Relaxed structures: C6H6

In C6H6, every H atom was replaced by F or Cl. Each began in the structure of C6H6, and the atoms and the lattice relaxed within its symmetry.

C6H6 (P21/c), relaxed in rVV10 (Quantum ESPRESSO):
{"group": "P2_1/c", "cell": {"a": 5.535, "b": 5.491, "c": 7.663, "beta": 111.09}, "sites": [["C", "4e", 0.0807, 0.1988, 0.122], ["C", "4e", 0.1795, 0.6763, 0.4943], ["C", "4e", 0.2603, 0.0224, 0.1161], ["H", "4e", 0.1415, 0.1465, 0.7178], ["H", "4e", 0.3194, 0.6861, 0.9882], ["H", "4e", 0.4639, 0.0404, 0.2061]]}

C6H6 (P21/c), relaxed in LDA (our DFT code):
{"group": "P2_1/c", "cell": {"a": 5.396, "b": 5.382, "c": 7.449, "beta": 110.62}, "sites": [["C", "4e", 0.0793, 0.1999, 0.1251], ["C", "4e", 0.1831, 0.6767, 0.4937], ["C", "4e", 0.2627, 0.0229, 0.1185], ["H", "4e", 0.1386, 0.1428, 0.7248], ["H", "4e", 0.3274, 0.684, 0.9863], ["H", "4e", 0.4709, 0.0418, 0.211]]}

C6F6 (P21/c), relaxed in HSE06+D3 (VASP):
{"group": "P2_1/c", "cell": {"a": 5.973, "b": 4.78, "c": 10.56, "beta": 98.54}, "sites": [["C", "4e", 0.0779, 0.1627, 0.1055], ["C", "4e", 0.1384, 0.7031, 0.4596], ["C", "4e", 0.2163, 0.5411, 0.5657], ["F", "4e", 0.153, 0.1779, 0.7063], ["F", "4e", 0.2714, 0.602, 0.9199], ["F", "4e", 0.4236, 0.5812, 0.6287]]}

C6F6 (P21/c), relaxed in rVV10 (Quantum ESPRESSO):
{"group": "P2_1/c", "cell": {"a": 5.909, "b": 4.689, "c": 10.226, "beta": 97.62}, "sites": [["C", "4e", 0.0791, 0.1749, 0.1063], ["C", "4e", 0.1415, 0.7118, 0.4596], ["C", "4e", 0.2206, 0.5379, 0.5668], ["F", "4e", 0.1563, 0.151, 0.7085], ["F", "4e", 0.279, 0.5846, 0.9184], ["F", "4e", 0.4334, 0.5745, 0.6314]]}

C6F6 (P21/c), relaxed in LDA (our DFT code):
{"group": "P2_1/c", "cell": {"a": 5.831, "b": 4.456, "c": 10.261, "beta": 98.39}, "sites": [["C", "4e", 0.0824, 0.176, 0.1076], ["C", "4e", 0.1418, 0.7152, 0.4561], ["C", "4e", 0.2243, 0.54, 0.5643], ["F", "4e", 0.161, 0.1529, 0.7095], ["F", "4e", 0.2773, 0.5822, 0.9124], ["F", "4e", 0.4375, 0.5776, 0.6251]]}

C6Cl6 (P21/c), relaxed in HSE06+D3 (VASP):
{"group": "P2_1/c", "cell": {"a": 8.281, "b": 5.184, "c": 12.276, "beta": 109.32}, "sites": [["C", "4e", 0.0646, 0.1714, 0.0918], ["C", "4e", 0.1107, 0.6649, 0.4689], ["C", "4e", 0.1754, 0.0059, 0.061], ["Cl", "4e", 0.1434, 0.1172, 0.7025], ["Cl", "4e", 0.2455, 0.635, 0.9307], ["Cl", "4e", 0.3881, 0.0114, 0.1358]]}

C6Cl6 (P21/c), relaxed in rVV10 (Quantum ESPRESSO):
{"group": "P2_1/c", "cell": {"a": 7.726, "b": 5.018, "c": 11.731, "beta": 106.09}, "sites": [["C", "4e", 0.0673, 0.1782, 0.0943], ["C", "4e", 0.1168, 0.6819, 0.4678], ["C", "4e", 0.1841, 0.5047, 0.5627], ["Cl", "4e", 0.1505, 0.0972, 0.7083], ["Cl", "4e", 0.261, 0.5971, 0.927], ["Cl", "4e", 0.4086, 0.5146, 0.6413]]}

C6Cl6 (P21/c), relaxed in LDA (our DFT code):
{"group": "P2_1/c", "cell": {"a": 7.787, "b": 4.943, "c": 11.299, "beta": 107.84}, "sites": [["C", "4e", 0.0701, 0.185, 0.0955], ["C", "4e", 0.1144, 0.68, 0.4664], ["C", "4e", 0.1846, 0.0039, 0.0625], ["Cl", "4e", 0.1558, 0.0851, 0.7102], ["Cl", "4e", 0.2546, 0.6033, 0.9241], ["Cl", "4e", 0.4082, 0.0044, 0.1404]]}
